Relaxed structures: Sn2Te3

In Sn2Te3, every Te atom was replaced by S or Se. Each began in the structure of Sn2Te3, and the atoms and the lattice relaxed within its symmetry.

Sn2Te3 (R-3m), relaxed in optB88-vdW (VASP):
{"group": "R-3m", "cell": {"a": 4.312, "c": 30.334}, "sites": [["Sn", "6c", 0, 0, 0.3991], ["Te", "3a", 0, 0, 0], ["Te", "6c", 0, 0, 0.2116]]}

Sn2Te3 (R-3m), relaxed in SCAN+rVV10 (VASP):
{"group": "R-3m", "cell": {"a": 4.234, "c": 30.443}, "sites": [["Sn", "6c", 0, 0, 0.3981], ["Te", "3a", 0, 0, 0], ["Te", "6c", 0, 0, 0.2136]]}

Sn2S3 (R-3m), relaxed in r2SCAN+rVV10 (our DFT code):
{"group": "R-3m", "cell": {"a": 3.845, "c": 27.062}, "sites": [["S", "3a", 0, 0, 0], ["S", "6c", 0, 0, 0.2198], ["Sn", "6c", 0, 0, 0.3965]]}

Sn2S3 (R-3m), relaxed in rVV10 (our DFT code):
{"group": "R-3m", "cell": {"a": 3.939, "c": 26.782}, "sites": [["S", "3a", 0, 0, 0], ["S", "6c", 0, 0, 0.2157], ["Sn", "6c", 0, 0, 0.3993]]}

Sn2S3 (R-3m), relaxed in SCAN+rVV10 (VASP):
{"group": "R-3m", "cell": {"a": 3.854, "c": 27.129}, "sites": [["S", "3a", 0, 0, 0], ["S", "6c", 0, 0, 0.2202], ["Sn", "6c", 0, 0, 0.3964]]}

Sn2S3 (R-3m), relaxed in LDA (CP2K):
{"group": "R-3m", "cell": {"a": 3.806, "c": 25.785}, "sites": [["S", "3a", 0, 0, 0], ["S", "6c", 0, 0, 0.2144], ["Sn", "6c", 0, 0, 0.3991]]}

Sn2Se3 (R-3m), relaxed in r2SCAN+rVV10 (our DFT code):
{"group": "R-3m", "cell": {"a": 3.98, "c": 28.452}, "sites": [["Se", "3a", 0, 0, 0], ["Se", "6c", 0, 0, 0.217], ["Sn", "6c", 0, 0, 0.3972]]}

Sn2Se3 (R-3m), relaxed in rVV10 (our DFT code):
{"group": "R-3m", "cell": {"a": 4.101, "c": 28.012}, "sites": [["Se", "3a", 0, 0, 0], ["Se", "6c", 0, 0, 0.2123], ["Sn", "6c", 0, 0, 0.4001]]}

Sn2Se3 (R-3m), relaxed in optB88-vdW (VASP):
{"group": "R-3m", "cell": {"a": 4.053, "c": 28.114}, "sites": [["Se", "3a", 0, 0, 0], ["Se", "6c", 0, 0, 0.2136], ["Sn", "6c", 0, 0, 0.3991]]}

Sn2Se3 (R-3m), relaxed in SCAN+rVV10 (VASP):
{"group": "R-3m", "cell": {"a": 3.987, "c": 28.552}, "sites": [["Se", "3a", 0, 0, 0], ["Se", "6c", 0, 0, 0.2171], ["Sn", "6c", 0, 0, 0.3972]]}

Sn2Se3 (R-3m), relaxed in LDA (CP2K):
{"group": "R-3m", "cell": {"a": 3.957, "c": 27.138}, "sites": [["Se", "3a", 0, 0, 0], ["Se", "6c", 0, 0, 0.2124], ["Sn", "6c", 0, 0, 0.3995]]}

Sn2Se3 (R-3m), held on the lattice of Sn2Te3, relaxed in r2SCAN+rVV10 (our DFT code):
{"group": "R-3m", "cell": {"a": 4.226, "c": 30.795}, "sites": [["Se", "3a", 0, 0, 0], ["Se", "6c", 0, 0, 0.234], ["Sn", "6c", 0, 0, 0.3887]]}

Sn2Se3 (R-3m), held on the lattice of Sn2Te3, relaxed in rVV10 (our DFT code):
{"group": "R-3m", "cell": {"a": 4.37, "c": 30.185}, "sites": [["Se", "3a", 0, 0, 0], ["Se", "6c", 0, 0, 0.2289], ["Sn", "6c", 0, 0, 0.3922]]}

Sn2Se3 (R-3m), held on the lattice of Sn2Te3, relaxed in SCAN+rVV10 (VASP):
{"group": "R-3m", "cell": {"a": 4.234, "c": 30.432}, "sites": [["Se", "3a", 0, 0, 0], ["Se", "6c", 0, 0, 0.2327], ["Sn", "6c", 0, 0, 0.3893]]}

Sn2Se3 (R-3m), held on the lattice of Sn2Te3, relaxed in LDA (CP2K):
{"group": "R-3m", "cell": {"a": 4.21, "c": 29.562}, "sites": [["Se", "3a", 0, 0, 0], ["Se", "6c", 0, 0, 0.2314], ["Sn", "6c", 0, 0, 0.39]]}
